Relaxed structures: InGaSSe

One point defect at a time was put into InGaSSe: S vacancy; Ga vacancy; Ga-on-In antisite. The perfect cell has 32 atoms. Its lattice was held, and the atoms relaxed.

A neutral S vacancy in InGaSSe (Pmn21), 32-atom cell, relaxed in PBEsol:
31
Lattice="-7.7685 4.5252 0 7.7685 4.5252 0 0 -4.5252 -10.3356" pbc="T T T"
In -0.083 -0.511 -9.206
In 3.967 -0.511 -9.206
In -4.202 -0.51 -9.142
In 0.318 4.016 -9.142
S -2.076 0.981 -8.683
S 1.942 1.031 -8.664
S 5.96 0.981 -8.683
Ga -5.826 1.307 -6.803
Se 0.126 -1.453 -6.736
Se -4.01 3.072 -6.736
Se -0.026 3.165 -6.634
Se 3.91 3.165 -6.634
Ga -2.005 1.65 -6.472
Ga 5.889 1.65 -6.472
Ga 1.942 1.645 -6.414
In 1.942 5.124 -4.143
In -1.959 0.606 -4.027
In 1.942 0.63 -3.959
In -1.925 5.131 -4.027
S 0.001 -0.974 -3.498
S 0.004 3.5 -3.506
S 3.88 3.5 -3.506
S -3.885 3.551 -3.498
Se -1.953 1.362 -1.468
Se 1.942 5.85 -1.53
Se -1.931 5.887 -1.468
Se 1.942 1.389 -1.354
Ga -3.914 2.888 -1.269
Ga -0.016 2.926 -1.269
Ga 3.901 2.926 -1.269
Ga 0.029 7.413 -1.269

A neutral Ga vacancy in InGaSSe (Pmn21), 32-atom cell, relaxed in PBEsol:
31
Lattice="-7.7685 4.5252 0 7.7685 4.5252 0 0 -4.5252 -10.3356" pbc="T T T"
In -3.895 -0.448 -9.21
In 0.01 4.077 -9.21
In 0.002 -0.703 -9.077
In 3.883 -0.703 -9.077
S -5.826 1.18 -8.975
S 1.942 0.933 -8.68
S -1.867 1.02 -8.707
S 5.751 1.02 -8.707
Se 0.06 3.271 -6.679
Se 3.824 3.271 -6.679
Se 0.154 -1.623 -6.642
Se -4.038 2.903 -6.642
Ga 1.942 1.673 -6.506
Ga -1.92 1.769 -6.515
Ga 5.804 1.769 -6.515
In 1.942 0.477 -4.132
In -1.852 0.591 -4.138
In -2.032 5.116 -4.138
In 1.942 5.089 -3.64
S 0.014 -1.111 -3.535
S -3.898 3.414 -3.535
S -0.032 3.556 -3.525
S 3.916 3.556 -3.525
Se 1.942 1.367 -1.577
Se -1.908 1.312 -1.547
Se -1.976 5.837 -1.547
Ga -3.79 2.925 -1.256
Ga -0.094 7.45 -1.256
Ga -0.02 2.897 -1.249
Ga 3.904 2.897 -1.249
Se 1.942 5.961 -1.246

A neutral Ga-on-In antisite in InGaSSe (Pmn21), 32-atom cell, relaxed in PBEsol:
32
Lattice="-7.7685 4.5252 0 7.7685 4.5252 0 0 -4.5252 -10.3356" pbc="T T T"
In -3.9 -0.592 -9.215
In 0.018 -0.616 -9.186
In 3.866 -0.616 -9.186
In 0.016 3.934 -9.215
S -1.932 0.99 -8.689
S 1.942 1.018 -8.703
S 5.816 0.99 -8.689
S -5.826 0.991 -8.606
Se -0.003 3.196 -6.666
Se 3.888 3.196 -6.666
Se 0.028 -1.373 -6.64
Se -3.913 3.152 -6.64
Ga -1.944 1.656 -6.471
Ga 1.942 1.663 -6.469
Ga 5.828 1.656 -6.471
Ga -5.826 1.552 -6.309
In -1.972 0.609 -4.051
In 1.942 0.575 -4.053
In -1.912 5.134 -4.051
Ga 1.942 5.043 -3.951
S -0.028 -0.996 -3.532
S -3.856 3.53 -3.532
S 0.096 3.599 -3.522
S 3.788 3.599 -3.522
Se 1.942 5.865 -1.595
Se 1.942 1.32 -1.493
Se -1.917 1.366 -1.514
Se -1.967 5.891 -1.514
Ga -3.88 2.878 -1.311
Ga 0.034 2.893 -1.298
Ga 3.85 2.893 -1.298
Ga -0.004 7.403 -1.311
